Relaxed structures: CsCdP

In CsCdP, every Cs atom was replaced by Na, K or Rb. Each began in the structure of CsCdP, and the atoms and the lattice relaxed within its symmetry.

CsCdP (P-6m2), relaxed in r2SCAN (VASP):
{"group": "P-6m2", "cell": {"a": 4.43, "c": 5.784}, "sites": [["Cd", "1d", "1/3", "2/3", 0.5], ["Cs", "1a", 0, 0, 0], ["P", "1f", "2/3", "1/3", 0.5]]}

CsCdP (P-6m2), relaxed in PBEsol (VASP):
{"group": "P-6m2", "cell": {"a": 4.39, "c": 5.671}, "sites": [["Cd", "1d", "1/3", "2/3", 0.5], ["Cs", "1a", 0, 0, 0], ["P", "1f", "2/3", "1/3", 0.5]]}

CsCdP (P-6m2), relaxed in WC (GPAW):
{"group": "P-6m2", "cell": {"a": 4.383, "c": 5.675}, "sites": [["Cd", "1d", "1/3", "2/3", 0.5], ["Cs", "1a", 0, 0, 0], ["P", "1f", "2/3", "1/3", 0.5]]}

CsCdP (P-6m2), relaxed in LDA (SIESTA):
{"group": "P-6m2", "cell": {"a": 4.334, "c": 5.476}, "sites": [["Cd", "1d", "1/3", "2/3", 0.5], ["Cs", "1a", 0, 0, 0], ["P", "1f", "2/3", "1/3", 0.5]]}

NaCdP (P-6m2), unstable to distortion according to a learned potential, relaxed in PBEsol (VASP):
{"group": "P-6m2", "cell": {"a": 4.293, "c": 4.496}, "sites": [["Cd", "1d", "1/3", "2/3", 0.5], ["Na", "1a", 0, 0, 0], ["P", "1f", "2/3", "1/3", 0.5]]}

NaCdP (P-6m2), unstable to distortion according to a learned potential, relaxed in WC (GPAW):
{"group": "P-6m2", "cell": {"a": 4.29, "c": 4.507}, "sites": [["Cd", "1d", "1/3", "2/3", 0.5], ["Na", "1a", 0, 0, 0], ["P", "1f", "2/3", "1/3", 0.5]]}

NaCdP (P-6m2), unstable to distortion according to a learned potential, relaxed in LDA (SIESTA):
{"group": "P-6m2", "cell": {"a": 4.246, "c": 4.324}, "sites": [["Cd", "1d", "1/3", "2/3", 0.5], ["Na", "1a", 0, 0, 0], ["P", "1f", "2/3", "1/3", 0.5]]}

KCdP (P-6m2), relaxed in r2SCAN (VASP):
{"group": "P-6m2", "cell": {"a": 4.382, "c": 5.091}, "sites": [["Cd", "1d", "1/3", "2/3", 0.5], ["K", "1a", 0, 0, 0], ["P", "1f", "2/3", "1/3", 0.5]]}

KCdP (P-6m2), relaxed in PBEsol (VASP):
{"group": "P-6m2", "cell": {"a": 4.348, "c": 5.06}, "sites": [["Cd", "1d", "1/3", "2/3", 0.5], ["K", "1a", 0, 0, 0], ["P", "1f", "2/3", "1/3", 0.5]]}

KCdP (P-6m2), relaxed in WC (GPAW):
{"group": "P-6m2", "cell": {"a": 4.341, "c": 5.069}, "sites": [["Cd", "1d", "1/3", "2/3", 0.5], ["K", "1a", 0, 0, 0], ["P", "1f", "2/3", "1/3", 0.5]]}

KCdP (P-6m2), relaxed in LDA (SIESTA):
{"group": "P-6m2", "cell": {"a": 4.293, "c": 4.869}, "sites": [["Cd", "1d", "1/3", "2/3", 0.5], ["K", "1a", 0, 0, 0], ["P", "1f", "2/3", "1/3", 0.5]]}

RbCdP (P-6m2), relaxed in r2SCAN (VASP):
{"group": "P-6m2", "cell": {"a": 4.409, "c": 5.397}, "sites": [["Cd", "1d", "1/3", "2/3", 0.5], ["P", "1f", "2/3", "1/3", 0.5], ["Rb", "1a", 0, 0, 0]]}

RbCdP (P-6m2), relaxed in PBEsol (VASP):
{"group": "P-6m2", "cell": {"a": 4.371, "c": 5.338}, "sites": [["Cd", "1d", "1/3", "2/3", 0.5], ["P", "1f", "2/3", "1/3", 0.5], ["Rb", "1a", 0, 0, 0]]}

RbCdP (P-6m2), relaxed in WC (GPAW):
{"group": "P-6m2", "cell": {"a": 4.365, "c": 5.351}, "sites": [["Cd", "1d", "1/3", "2/3", 0.5], ["P", "1f", "2/3", "1/3", 0.5], ["Rb", "1a", 0, 0, 0]]}

RbCdP (P-6m2), relaxed in LDA (SIESTA):
{"group": "P-6m2", "cell": {"a": 4.316, "c": 5.148}, "sites": [["Cd", "1d", "1/3", "2/3", 0.5], ["P", "1f", "2/3", "1/3", 0.5], ["Rb", "1a", 0, 0, 0]]}

RbCdP (P-6m2), held on the lattice of CsCdP, relaxed in r2SCAN (VASP):
{"group": "P-6m2", "cell": {"a": 4.43, "c": 5.784}, "sites": [["Cd", "1d", "1/3", "2/3", 0.5], ["P", "1f", "2/3", "1/3", 0.5], ["Rb", "1a", 0, 0, 0]]}

RbCdP (P-6m2), held on the lattice of CsCdP, relaxed in PBEsol (VASP):
{"group": "P-6m2", "cell": {"a": 4.39, "c": 5.671}, "sites": [["Cd", "1d", "1/3", "2/3", 0.5], ["P", "1f", "2/3", "1/3", 0.5], ["Rb", "1a", 0, 0, 0]]}

RbCdP (P-6m2), held on the lattice of CsCdP, relaxed in WC (GPAW):
{"group": "P-6m2", "cell": {"a": 4.383, "c": 5.675}, "sites": [["Cd", "1d", "1/3", "2/3", 0.5], ["P", "1f", "2/3", "1/3", 0.5], ["Rb", "1a", 0, 0, 0]]}

RbCdP (P-6m2), held on the lattice of CsCdP, relaxed in LDA (SIESTA):
{"group": "P-6m2", "cell": {"a": 4.334, "c": 5.476}, "sites": [["Cd", "1d", "1/3", "2/3", 0.5], ["P", "1f", "2/3", "1/3", 0.5], ["Rb", "1a", 0, 0, 0]]}
